Relaxed structures: GaP

In GaP, one Ga atom in 18 was replaced by Li, Co or Cu. All runs used one cell of 36 atoms, in which the atoms and the lattice relaxed.

Li substituting for Ga in GaP (P63mc), 1 in 18, relaxed in r2SCAN (VASP):
{"group": "R3m", "cell": {"a": 11.502, "c": 19.092}, "sites": [["Ga", "3a", 0, 0, 0.5559], ["Ga", "3a", 0, 0, 0.8892], ["Ga", "9b", 0.2178, 0.1089, 0.3904], ["Ga", "9b", 0.221, 0.4419, 0.7224], ["Ga", "9b", 0.222, 0.4439, 0.3887], ["Ga", "18c", 0.003, 0.3353, 0.889], ["Li", "3a", 0, 0, 0.2246], ["P", "3a", 0, 0, 0.0135], ["P", "3a", 0, 0, 0.3473], ["P", "3a", 0, 0, 0.6803], ["P", "9b", 0.2205, 0.4411, 0.8443], ["P", "9b", 0.2218, 0.4435, 0.1812], ["P", "9b", 0.2221, 0.4442, 0.5132], ["P", "18c", 0.002, 0.3346, 0.0131]]}

Li substituting for Ga in GaP (P63mc), 1 in 18, relaxed in PBEsol (VASP):
{"group": "R3m", "cell": {"a": 11.466, "c": 19.028}, "sites": [["Ga", "3a", 0, 0, 0.556], ["Ga", "3a", 0, 0, 0.8893], ["Ga", "9b", 0.2175, 0.1087, 0.3905], ["Ga", "9b", 0.2209, 0.4419, 0.7224], ["Ga", "9b", 0.2219, 0.4439, 0.3887], ["Ga", "18c", 0.0034, 0.3355, 0.889], ["Li", "3a", 0, 0, 0.2242], ["P", "3a", 0, 0, 0.0135], ["P", "3a", 0, 0, 0.3464], ["P", "3a", 0, 0, 0.6804], ["P", "9b", 0.2214, 0.4428, 0.8444], ["P", "9b", 0.2217, 0.4435, 0.1813], ["P", "9b", 0.2221, 0.4441, 0.5132], ["P", "18c", 0.0022, 0.3347, 0.0131]]}

Li substituting for Ga in GaP (P63mc), 1 in 18, relaxed in BEEF-vdW (VASP):
{"group": "R3m", "cell": {"a": 11.643, "c": 19.326}, "sites": [["Ga", "3a", 0, 0, 0.5559], ["Ga", "3a", 0, 0, 0.8894], ["Ga", "9b", 0.2175, 0.1087, 0.3901], ["Ga", "9b", 0.221, 0.442, 0.7229], ["Ga", "9b", 0.222, 0.4439, 0.3886], ["Ga", "18c", 0.0032, 0.3354, 0.8889], ["Li", "3a", 0, 0, 0.2248], ["P", "3a", 0, 0, 0.0136], ["P", "3a", 0, 0, 0.3463], ["P", "3a", 0, 0, 0.6803], ["P", "9b", 0.2216, 0.4431, 0.8448], ["P", "9b", 0.2218, 0.4435, 0.181], ["P", "9b", 0.2222, 0.4443, 0.5131], ["P", "18c", 0.0018, 0.3344, 0.0131]]}

Co substituting for Ga in GaP (P63mc), 1 in 18, spin-polarized, relaxed in r2SCAN (VASP):
{"group": "R3m", "cell": {"a": 11.479, "c": 18.984}, "sites": [["Co", "3a", 0, 0, 0.2219], ["Ga", "3a", 0, 0, 0.556], ["Ga", "3a", 0, 0, 0.889], ["Ga", "9b", 0.2192, 0.1096, 0.3885], ["Ga", "9b", 0.2218, 0.1109, 0.0569], ["Ga", "9b", 0.2221, 0.4441, 0.3887], ["Ga", "18c", 0.0019, 0.3351, 0.889], ["P", "3a", 0, 0, 0.0133], ["P", "3a", 0, 0, 0.3416], ["P", "3a", 0, 0, 0.6802], ["P", "9b", 0.2132, 0.1066, 0.1813], ["P", "9b", 0.2221, 0.1111, 0.5133], ["P", "9b", 0.2222, 0.4444, 0.5133], ["P", "18c", 0.0001, 0.3338, 0.6803]]}

Co substituting for Ga in GaP (P63mc), 1 in 18, spin-polarized, relaxed in PBEsol (VASP) (doubtful):
{"group": "R3m", "cell": {"a": 11.425, "c": 18.905}, "sites": [["Co", "3a", 0, 0, 0.2217], ["Ga", "3a", 0, 0, 0.5563], ["Ga", "3a", 0, 0, 0.8887], ["Ga", "9b", 0.2181, 0.109, 0.3881], ["Ga", "9b", 0.2209, 0.1105, 0.0573], ["Ga", "9b", 0.222, 0.444, 0.3888], ["Ga", "18c", 0.0029, 0.3362, 0.8891], ["P", "3a", 0, 0, 0.0128], ["P", "3a", 0, 0, 0.3379], ["P", "3a", 0, 0, 0.6804], ["P", "9b", 0.2058, 0.1029, 0.1824], ["P", "9b", 0.2219, 0.111, 0.513], ["P", "9b", 0.2221, 0.4442, 0.5134], ["P", "18c", 0.0003, 0.3339, 0.6804]]}

Co substituting for Ga in GaP (P63mc), 1 in 18, spin-polarized, relaxed in BEEF-vdW (VASP):
{"group": "R3m", "cell": {"a": 11.618, "c": 19.221}, "sites": [["Co", "3a", 0, 0, 0.2218], ["Ga", "3a", 0, 0, 0.5562], ["Ga", "3a", 0, 0, 0.889], ["Ga", "9b", 0.2188, 0.1094, 0.3883], ["Ga", "9b", 0.2216, 0.1108, 0.0569], ["Ga", "9b", 0.222, 0.4441, 0.3889], ["Ga", "18c", 0.0022, 0.3355, 0.889], ["P", "3a", 0, 0, 0.0131], ["P", "3a", 0, 0, 0.3405], ["P", "3a", 0, 0, 0.6804], ["P", "9b", 0.2109, 0.1055, 0.1816], ["P", "9b", 0.2219, 0.1109, 0.5131], ["P", "9b", 0.2222, 0.4443, 0.5134], ["P", "18c", 0.0001, 0.3337, 0.6803]]}

Cu substituting for Ga in GaP (P63mc), 1 in 18, relaxed in r2SCAN (VASP):
{"group": "R3m", "cell": {"a": 11.467, "c": 19.025}, "sites": [["Cu", "3a", 0, 0, 0.2238], ["Ga", "3a", 0, 0, 0.556], ["Ga", "3a", 0, 0, 0.8889], ["Ga", "9b", 0.2183, 0.1091, 0.3892], ["Ga", "9b", 0.2219, 0.4439, 0.3886], ["Ga", "9b", 0.2221, 0.4443, 0.7235], ["Ga", "18c", 0.0032, 0.3357, 0.889], ["P", "3a", 0, 0, 0.0131], ["P", "3a", 0, 0, 0.3429], ["P", "3a", 0, 0, 0.6801], ["P", "9b", 0.214, 0.107, 0.1803], ["P", "9b", 0.2219, 0.4438, 0.1803], ["P", "9b", 0.2221, 0.4443, 0.5131], ["P", "18c", 0.001, 0.3336, 0.0133]]}

Cu substituting for Ga in GaP (P63mc), 1 in 18, relaxed in PBEsol (VASP):
{"group": "R3m", "cell": {"a": 11.432, "c": 18.964}, "sites": [["Cu", "3a", 0, 0, 0.224], ["Ga", "3a", 0, 0, 0.5561], ["Ga", "3a", 0, 0, 0.8889], ["Ga", "9b", 0.218, 0.109, 0.3894], ["Ga", "9b", 0.2219, 0.4438, 0.3886], ["Ga", "9b", 0.2221, 0.4442, 0.7235], ["Ga", "18c", 0.0038, 0.3359, 0.8889], ["P", "3a", 0, 0, 0.0131], ["P", "3a", 0, 0, 0.3423], ["P", "3a", 0, 0, 0.6802], ["P", "9b", 0.2125, 0.1063, 0.1803], ["P", "9b", 0.2219, 0.4437, 0.1804], ["P", "9b", 0.2221, 0.4441, 0.5131], ["P", "18c", 0.0012, 0.3337, 0.0133]]}

Cu substituting for Ga in GaP (P63mc), 1 in 18, relaxed in BEEF-vdW (VASP):
{"group": "R3m", "cell": {"a": 11.614, "c": 19.274}, "sites": [["Cu", "3a", 0, 0, 0.2237], ["Ga", "3a", 0, 0, 0.5561], ["Ga", "3a", 0, 0, 0.8891], ["Ga", "9b", 0.2181, 0.1091, 0.3892], ["Ga", "9b", 0.2219, 0.4439, 0.3887], ["Ga", "9b", 0.222, 0.4441, 0.7234], ["Ga", "18c", 0.0031, 0.3357, 0.889], ["P", "3a", 0, 0, 0.0133], ["P", "3a", 0, 0, 0.3431], ["P", "3a", 0, 0, 0.6802], ["P", "9b", 0.2147, 0.1074, 0.1801], ["P", "9b", 0.2219, 0.4439, 0.1803], ["P", "9b", 0.2222, 0.4443, 0.5132], ["P", "18c", 0.001, 0.3337, 0.0133]]}
